Crystal record: Sc8Ru2ZnCd (I4/mmm)

Sc8Ru2ZnCd was derived from Sc4RuZn (P4/mmm) by replacing 50% of the Zn by Cu in an ordered pattern, then replacing Cu by Cd.

PBEsol: plane-wave DFT (VASP), gave the structure
PET-OMat-S: machine-learned potential, relaxed for itself

Computing times, on virtual CPUs of a shared Intel Xeon server
Method | k-points | One run
PBEsol (VASP) | 6×6×6 | 3.7 min on 16 CPUs
PET-OMat-S | n/a | under 1 s on 1 CPU
One run is the wall time to compute the 12-atom cell from scratch, at fixed geometry with those k-points, plus any analysis of its bands, orbitals and charges, which differs between methods.

The density of states is a broadened average over interpolated bands, and can be 20% or more from the value at the Fermi level itself. The spins were started parallel, and another order may lie lower.

Property | PBEsol | PET-OMat-S
Formation energy (eV/atom) | −0.290 | −0.286
Spin moment per atom (μB) | 0.10 | n/a
Volume per atom (Å³) | 20.14 | 20.97
Bulk modulus (GPa) | n/a | 69
Density of states within 0.4 eV of E_F (states/eV per atom) | 1.11 | n/a

It has no band gap in PBEsol, and the states at the Fermi level are mainly Sc d. In Quantum ESPRESSO, PBEsol converged to another spin state.

At 0 K, PET-OMat-S finds no imaginary vibration in a supercell of 48 atoms.

The crystal is tetragonal (I4/mmm). Its primitive cell in extended XYZ format, in Å:
12
Lattice="-3.1973 3.1973 0 -3.1973 -3.1973 0 3.1973 0 11.8207" pbc="T T T"
Sc 0 0 4.003
Sc -3.197 0 4.003
Sc 0 0 7.818
Sc -3.197 0 7.818
Sc -1.599 -1.599 1.517
Sc -1.599 1.599 1.518
Sc -1.599 -1.599 10.303
Sc -1.599 1.599 10.303
Cd -1.599 -1.599 5.91
Zn -1.599 1.599 5.91
Ru 0 0 0
Ru -3.197 0 0